Ti2CoRhCu2 (C2/m)

Ti2CoRhCu2 was built from TiCoCu (Cmcm) by making a 2 + 2 superlattice of Co and Rh (001) planes (on the ordered crystal's own axes).

We optimised the atoms and lattice with plane-wave r2SCAN in VASP, keeping the symmetry. For comparison we relaxed it with PBEsol (GPAW).

Computing times, on virtual CPUs of a shared Intel Xeon server
Method | k-points | One run
r2SCAN (VASP) | 10×10×4 | not given
PBEsol (GPAW) | 10×10×4 | 6.6 min on 8 CPUs
One run is the wall time to compute the 12-atom cell from scratch, at fixed geometry with those k-points, plus any analysis of its bands, orbitals and charges, which differs between methods.

The properties listed below are for a state with no moment on Co. The density of states is a broadened average over interpolated bands, and can be 20% or more from the value at the Fermi level itself. The k-mesh alone can make changes of about 3% in the density of states, so its trend here is hardly resolved.

The crystal is monoclinic (C2/m). Its primitive cell in POSCAR format:
Ti2CoRhCu2
1.0
0.7358 -3.0399 0
-6.5308 0.0282 -0.0022
-0.0026 -0.0006 -7.9133
Ti Rh Co Cu
4 2 2 4
Direct
0.9092 0.8185 0.637
0.9092 0.8184 0.1139
0.0908 0.1816 0.8861
0.0908 0.1815 0.363
0.5789 0.1578 0.6271
0.4211 0.8422 0.3729
0.5735 0.1471 0.1225
0.4265 0.8529 0.8775
0.2475 0.495 0.6251
0.2418 0.4835 0.1248
0.7582 0.5165 0.8752
0.7525 0.505 0.3749

Formation energy (eV/atom): r2SCAN gives −0.361, PBEsol gives −0.385
Volume per atom (Å³): r2SCAN gives 13.08, PBEsol gives 12.88
Density of states within 0.4 eV of E_F (states/eV per atom): r2SCAN gives 0.44, PBEsol gives 0.50

It has no band gap in r2SCAN. The machine-learned potential SevenNet-0 has no result, as it relaxes the crystal to another structure.